Relaxed structures: Sn2Se3

Sheets with different numbers of (0001) layers were taken from layered Sn2Se3, stacked as in the bulk. Each sheet stands free in vacuum, and its atoms and in-plane lattice relaxed.

Sn2Se3 (R-3m), relaxed in r2SCAN+D3(BJ) (our DFT code):
{"group": "R-3m", "cell": {"a": 3.988, "c": 28.295}, "sites": [["Se", "3a", 0, 0, 0], ["Se", "6c", 0, 0, 0.2172], ["Sn", "6c", 0, 0, 0.3971]]}

Sn2Se3 (R-3m), relaxed in PBEsol+D3(BJ) (VASP):
{"group": "R-3m", "cell": {"a": 3.935, "c": 26.842}, "sites": [["Se", "3a", 0, 0, 0], ["Se", "6c", 0, 0, 0.2102], ["Sn", "6c", 0, 0, 0.4001]]}

A sheet of Sn2Se3 (R-3m), 1 layer, relaxed in r2SCAN+D3(BJ) (our DFT code):
5
Lattice="3.9816 0 0 -1.9908 3.4482 0 0 0 19.7682" pbc="T T F"
Se 0 2.299 6.593
Sn 1.991 1.149 8.075
Se 0 0 9.884
Sn 0 2.299 11.693
Se 1.991 1.149 13.176

A sheet of Sn2Se3 (R-3m), 1 layer, relaxed in rVV10 (our DFT code):
5
Lattice="4.0671 0 0 -2.0336 3.5222 0 0 0 19.7682" pbc="T T F"
Se 0 2.348 6.498
Sn 2.034 1.174 8.017
Se 0 0 9.884
Sn 0 2.348 11.752
Se 2.034 1.174 13.27

A sheet of Sn2Se3 (R-3m), 1 layer, relaxed in PBEsol+D3(BJ) (VASP):
5
Lattice="3.9077 0 0 -1.9539 3.3842 0 0 0 19.7682" pbc="T T F"
Se 0 2.256 6.568
Sn 1.954 1.128 8.084
Se 0 0 9.884
Sn 0 2.256 11.684
Se 1.954 1.128 13.201

A sheet of Sn2Se3 (R-3m), 2 layers, relaxed in r2SCAN+D3(BJ) (our DFT code):
10
Lattice="3.9728 0 0 -1.9864 3.4405 0 0 0 29.0612" pbc="T T F"
Se 0 2.294 6.486
Sn 1.986 1.147 7.975
Se 0 0 9.826
Sn 0 2.294 11.614
Se 1.986 1.147 13.108
Se 0 0 15.953
Sn 0 2.294 17.447
Se 1.986 1.147 19.236
Sn 0 0 21.086
Se 0 2.294 22.575

A sheet of Sn2Se3 (R-3m), 2 layers, relaxed in rVV10 (our DFT code):
10
Lattice="4.0721 0 0 -2.036 3.5265 0 0 0 29.0612" pbc="T T F"
Se 0 2.351 6.423
Sn 2.036 1.176 7.94
Se 0 0 9.894
Sn 0 2.351 11.705
Se 2.036 1.176 13.246
Se 0 0 15.816
Sn 0 2.351 17.357
Se 2.036 1.176 19.167
Sn 0 0 21.121
Se 0 2.351 22.638

A sheet of Sn2Se3 (R-3m), 2 layers, relaxed in PBEsol+D3(BJ) (VASP):
10
Lattice="3.9098 0 0 -1.9549 3.386 0 0 0 29.0612" pbc="T T F"
Se 0 2.257 6.684
Sn 1.955 1.129 8.199
Se 0 0 10.044
Sn 0 2.257 11.812
Se 1.955 1.129 13.341
Se 0 0 15.72
Sn 0 2.257 17.25
Se 1.955 1.129 19.017
Sn 0 0 20.863
Se 0 2.257 22.378

A sheet of Sn2Se3 (R-3m), 3 layers, relaxed in r2SCAN+D3(BJ) (our DFT code):
15
Lattice="3.9772 0 0 -1.9886 3.4443 0 0 0 38.3541" pbc="T T F"
Se 0 2.296 6.4
Sn 1.989 1.148 7.885
Se 0 0 9.715
Sn 0 2.296 11.515
Se 1.989 1.148 13.003
Se 0 0 15.869
Sn 0 2.296 17.359
Se 1.989 1.148 19.177
Sn 0 0 20.996
Se 0 2.296 22.485
Se 1.989 1.148 25.351
Sn 0 0 26.839
Se 0 2.296 28.639
Sn 1.989 1.148 30.469
Se 0 0 31.954

A sheet of Sn2Se3 (R-3m), 3 layers, relaxed in rVV10 (our DFT code):
15
Lattice="4.084 0 0 -2.042 3.5368 0 0 0 38.3541" pbc="T T F"
Se 0 2.358 6.404
Sn 2.042 1.179 7.911
Se 0 0 9.874
Sn 0 2.358 11.666
Se 2.042 1.179 13.2
Se 0 0 15.766
Sn 0 2.358 17.296
Se 2.042 1.179 19.177
Sn 0 0 21.058
Se 0 2.358 22.589
Se 2.042 1.179 25.154
Sn 0 0 26.688
Se 0 2.358 28.48
Sn 2.042 1.179 30.443
Se 0 0 31.95

A sheet of Sn2Se3 (R-3m), 3 layers, relaxed in PBEsol+D3(BJ) (VASP):
15
Lattice="3.9166 0 0 -1.9583 3.3919 0 0 0 38.3541" pbc="T T F"
Se 0 2.261 6.829
Sn 1.958 1.131 8.34
Se 0 0 10.175
Sn 0 2.261 11.945
Se 1.958 1.131 13.471
Se 0 0 15.848
Sn 0 2.261 17.371
Se 1.958 1.131 19.177
Sn 0 0 20.983
Se 0 2.261 22.506
Se 1.958 1.131 24.884
Sn 0 0 26.409
Se 0 2.261 28.179
Sn 1.958 1.131 30.015
Se 0 0 31.525
